Relaxed structures: Y2CuGa

In Y2CuGa, every Ga atom was replaced by Al, In or Au. Each began in the structure of Y2CuGa, and the atoms and the lattice relaxed within its symmetry.

Y2CuGa (Fm-3m), relaxed in LDA (GPAW):
{"group": "Fm-3m", "cell": {"a": 6.895}, "sites": [["Cu", "4a", 0, 0, 0], ["Ga", "4b", 0, 0, 0.5], ["Y", "8c", 0.25, 0.25, 0.25]]}

Y2CuGa (Fm-3m), relaxed in MS-PBEl (VASP):
{"group": "Fm-3m", "cell": {"a": 7.078}, "sites": [["Cu", "4a", 0, 0, 0], ["Ga", "4b", 0, 0, 0.5], ["Y", "8c", 0.25, 0.25, 0.25]]}

Y2CuAl (Fm-3m), unstable to distortion according to a learned potential, relaxed in PBEsol (VASP):
{"group": "Fm-3m", "cell": {"a": 7.052}, "sites": [["Al", "4b", 0, 0, 0.5], ["Cu", "4a", 0, 0, 0], ["Y", "8c", 0.25, 0.25, 0.25]]}

Y2CuAl (Fm-3m), unstable to distortion according to a learned potential, relaxed in LDA (GPAW):
{"group": "Fm-3m", "cell": {"a": 6.968}, "sites": [["Al", "4b", 0, 0, 0.5], ["Cu", "4a", 0, 0, 0], ["Y", "8c", 0.25, 0.25, 0.25]]}

Y2CuAl (Fm-3m), unstable to distortion according to a learned potential, relaxed in MS-PBEl (VASP):
{"group": "Fm-3m", "cell": {"a": 7.159}, "sites": [["Al", "4b", 0, 0, 0.5], ["Cu", "4a", 0, 0, 0], ["Y", "8c", 0.25, 0.25, 0.25]]}

Y2CuIn (Fm-3m), relaxed in PBEsol (VASP):
{"group": "Fm-3m", "cell": {"a": 7.196}, "sites": [["Cu", "4a", 0, 0, 0], ["In", "4b", 0, 0, 0.5], ["Y", "8c", 0.25, 0.25, 0.25]]}

Y2CuIn (Fm-3m), relaxed in LDA (GPAW):
{"group": "Fm-3m", "cell": {"a": 7.101}, "sites": [["Cu", "4a", 0, 0, 0], ["In", "4b", 0, 0, 0.5], ["Y", "8c", 0.25, 0.25, 0.25]]}

Y2CuIn (Fm-3m), relaxed in MS-PBEl (VASP):
{"group": "Fm-3m", "cell": {"a": 7.298}, "sites": [["Cu", "4a", 0, 0, 0], ["In", "4b", 0, 0, 0.5], ["Y", "8c", 0.25, 0.25, 0.25]]}

Y2CuAu (Fm-3m), relaxed in r2SCAN (VASP):
{"group": "Fm-3m", "cell": {"a": 7.06}, "sites": [["Au", "4b", 0, 0, 0.5], ["Cu", "4a", 0, 0, 0], ["Y", "8c", 0.25, 0.25, 0.25]]}

Y2CuAu (Fm-3m), relaxed in LDA (GPAW):
{"group": "Fm-3m", "cell": {"a": 6.913}, "sites": [["Au", "4b", 0, 0, 0.5], ["Cu", "4a", 0, 0, 0], ["Y", "8c", 0.25, 0.25, 0.25]]}

Y2CuAu (Fm-3m), relaxed in MS-PBEl (VASP):
{"group": "Fm-3m", "cell": {"a": 7.074}, "sites": [["Au", "4b", 0, 0, 0.5], ["Cu", "4a", 0, 0, 0], ["Y", "8c", 0.25, 0.25, 0.25]]}

Y2CuAu (Fm-3m), held on the lattice of Y2CuGa, relaxed in r2SCAN (VASP):
{"group": "Fm-3m", "cell": {"a": 7.059}, "sites": [["Au", "4b", 0, 0, 0.5], ["Cu", "4a", 0, 0, 0], ["Y", "8c", 0.25, 0.25, 0.25]]}

Y2CuAu (Fm-3m), held on the lattice of Y2CuGa, relaxed in PBEsol (VASP):
{"group": "Fm-3m", "cell": {"a": 6.98}, "sites": [["Au", "4b", 0, 0, 0.5], ["Cu", "4a", 0, 0, 0], ["Y", "8c", 0.25, 0.25, 0.25]]}

Y2CuAu (Fm-3m), held on the lattice of Y2CuGa, relaxed in LDA (GPAW):
{"group": "Fm-3m", "cell": {"a": 6.896}, "sites": [["Au", "4b", 0, 0, 0.5], ["Cu", "4a", 0, 0, 0], ["Y", "8c", 0.25, 0.25, 0.25]]}

Y2CuAu (Fm-3m), held on the lattice of Y2CuGa, relaxed in MS-PBEl (VASP):
{"group": "Fm-3m", "cell": {"a": 7.08}, "sites": [["Au", "4b", 0, 0, 0.5], ["Cu", "4a", 0, 0, 0], ["Y", "8c", 0.25, 0.25, 0.25]]}
